Relaxed structures: TiNb2TaC4

A uniaxial stress strained TiNb2TaC4 along [010]. Positive strain is tensile. Indices refer to the conventional cell of the ordered crystal (P2/m). On the hexagonal axes of the simpler crystal in which Ti and Ta aren't told apart, [010] is of the type <11-20>. The atoms and the rest of the lattice relaxed, so that the only stress is the imposed one.

TiNb2TaC4 (P2/m), +1.2% uniaxial strain along [010], relaxed in r2SCAN:
{"group": "P2/m", "cell": {"a": 5.423, "b": 3.177, "c": 5.434, "beta": 109.57}, "sites": [["C", "2m", 0.2472, 0, 0.7449], ["C", "2n", 0.2499, 0.5, 0.255], ["Nb", "1a", 0, 0, 0], ["Nb", "1e", 0.5, 0.5, 0], ["Ta", "1g", 0.5, 0, 0.5], ["Ti", "1f", 0, 0.5, 0.5]]}

TiNb2TaC4 (P2/m), +1.2% uniaxial strain along [010], relaxed in PBEsol:
{"group": "P2/m", "cell": {"a": 5.386, "b": 3.156, "c": 5.397, "beta": 109.61}, "sites": [["C", "2m", 0.2466, 0, 0.7448], ["C", "2n", 0.2491, 0.5, 0.2545], ["Nb", "1a", 0, 0, 0], ["Nb", "1e", 0.5, 0.5, 0], ["Ta", "1g", 0.5, 0, 0.5], ["Ti", "1f", 0, 0.5, 0.5]]}

TiNb2TaC4 (P2/m), +1.2% uniaxial strain along [010], relaxed in r2SCAN+rVV10:
{"group": "P2/m", "cell": {"a": 5.414, "b": 3.172, "c": 5.425, "beta": 109.58}, "sites": [["C", "2m", 0.247, 0, 0.7447], ["C", "2n", 0.2498, 0.5, 0.255], ["Nb", "1a", 0, 0, 0], ["Nb", "1e", 0.5, 0.5, 0], ["Ta", "1g", 0.5, 0, 0.5], ["Ti", "1f", 0, 0.5, 0.5]]}

TiNb2TaC4 (P2/m), +2.4% uniaxial strain along [010], relaxed in r2SCAN:
{"group": "P2/m", "cell": {"a": 5.41, "b": 3.215, "c": 5.421, "beta": 109.64}, "sites": [["C", "2m", 0.2476, 0, 0.7453], ["C", "2n", 0.2499, 0.5, 0.255], ["Nb", "1a", 0, 0, 0], ["Nb", "1e", 0.5, 0.5, 0], ["Ta", "1g", 0.5, 0, 0.5], ["Ti", "1f", 0, 0.5, 0.5]]}

TiNb2TaC4 (P2/m), +2.4% uniaxial strain along [010], relaxed in PBEsol:
{"group": "P2/m", "cell": {"a": 5.374, "b": 3.194, "c": 5.384, "beta": 109.73}, "sites": [["C", "2m", 0.2469, 0, 0.7452], ["C", "2n", 0.2491, 0.5, 0.2545], ["Nb", "1a", 0, 0, 0], ["Nb", "1e", 0.5, 0.5, 0], ["Ta", "1g", 0.5, 0, 0.5], ["Ti", "1f", 0, 0.5, 0.5]]}

TiNb2TaC4 (P2/m), +2.4% uniaxial strain along [010], relaxed in r2SCAN+rVV10:
{"group": "P2/m", "cell": {"a": 5.401, "b": 3.209, "c": 5.412, "beta": 109.66}, "sites": [["C", "2m", 0.2474, 0, 0.7451], ["C", "2n", 0.2498, 0.5, 0.255], ["Nb", "1a", 0, 0, 0], ["Nb", "1e", 0.5, 0.5, 0], ["Ta", "1g", 0.5, 0, 0.5], ["Ti", "1f", 0, 0.5, 0.5]]}

TiNb2TaC4 (P2/m), +3.6% uniaxial strain along [010], relaxed in r2SCAN:
{"group": "P2/m", "cell": {"a": 5.397, "b": 3.252, "c": 5.406, "beta": 109.7}, "sites": [["C", "2m", 0.2479, 0, 0.7457], ["C", "2n", 0.2499, 0.5, 0.255], ["Nb", "1a", 0, 0, 0], ["Nb", "1e", 0.5, 0.5, 0], ["Ta", "1g", 0.5, 0, 0.5], ["Ti", "1f", 0, 0.5, 0.5]]}

TiNb2TaC4 (P2/m), +3.6% uniaxial strain along [010], relaxed in PBEsol:
{"group": "P2/m", "cell": {"a": 5.361, "b": 3.231, "c": 5.37, "beta": 109.83}, "sites": [["C", "2m", 0.2472, 0, 0.7456], ["C", "2n", 0.2492, 0.5, 0.2545], ["Nb", "1a", 0, 0, 0], ["Nb", "1e", 0.5, 0.5, 0], ["Ta", "1g", 0.5, 0, 0.5], ["Ti", "1f", 0, 0.5, 0.5]]}

TiNb2TaC4 (P2/m), +3.6% uniaxial strain along [010], relaxed in r2SCAN+rVV10:
{"group": "P2/m", "cell": {"a": 5.388, "b": 3.247, "c": 5.398, "beta": 109.73}, "sites": [["C", "2m", 0.2477, 0, 0.7455], ["C", "2n", 0.2498, 0.5, 0.2551], ["Nb", "1a", 0, 0, 0], ["Nb", "1e", 0.5, 0.5, 0], ["Ta", "1g", 0.5, 0, 0.5], ["Ti", "1f", 0, 0.5, 0.5]]}

TiNb2TaC4 (P2/m), +3.6% uniaxial strain along [010], other dimensions held, relaxed in r2SCAN:
{"group": "P2/m", "cell": {"a": 5.436, "b": 3.252, "c": 5.445, "beta": 109.48}, "sites": [["C", "2m", 0.2482, 0, 0.7459], ["C", "2n", 0.2502, 0.5, 0.2551], ["Nb", "1a", 0, 0, 0], ["Nb", "1e", 0.5, 0.5, 0], ["Ta", "1g", 0.5, 0, 0.5], ["Ti", "1f", 0, 0.5, 0.5]]}

TiNb2TaC4 (P2/m), +3.6% uniaxial strain along [010], other dimensions held, relaxed in PBEsol:
{"group": "P2/m", "cell": {"a": 5.399, "b": 3.231, "c": 5.409, "beta": 109.47}, "sites": [["C", "2m", 0.2476, 0, 0.7458], ["C", "2n", 0.2495, 0.5, 0.2546], ["Nb", "1a", 0, 0, 0], ["Nb", "1e", 0.5, 0.5, 0], ["Ta", "1g", 0.5, 0, 0.5], ["Ti", "1f", 0, 0.5, 0.5]]}

TiNb2TaC4 (P2/m), +3.6% uniaxial strain along [010], other dimensions held, relaxed in r2SCAN+rVV10:
{"group": "P2/m", "cell": {"a": 5.426, "b": 3.247, "c": 5.439, "beta": 109.46}, "sites": [["C", "2m", 0.248, 0, 0.7457], ["C", "2n", 0.2501, 0.5, 0.2551], ["Nb", "1a", 0, 0, 0], ["Nb", "1e", 0.5, 0.5, 0], ["Ta", "1g", 0.5, 0, 0.5], ["Ti", "1f", 0, 0.5, 0.5]]}
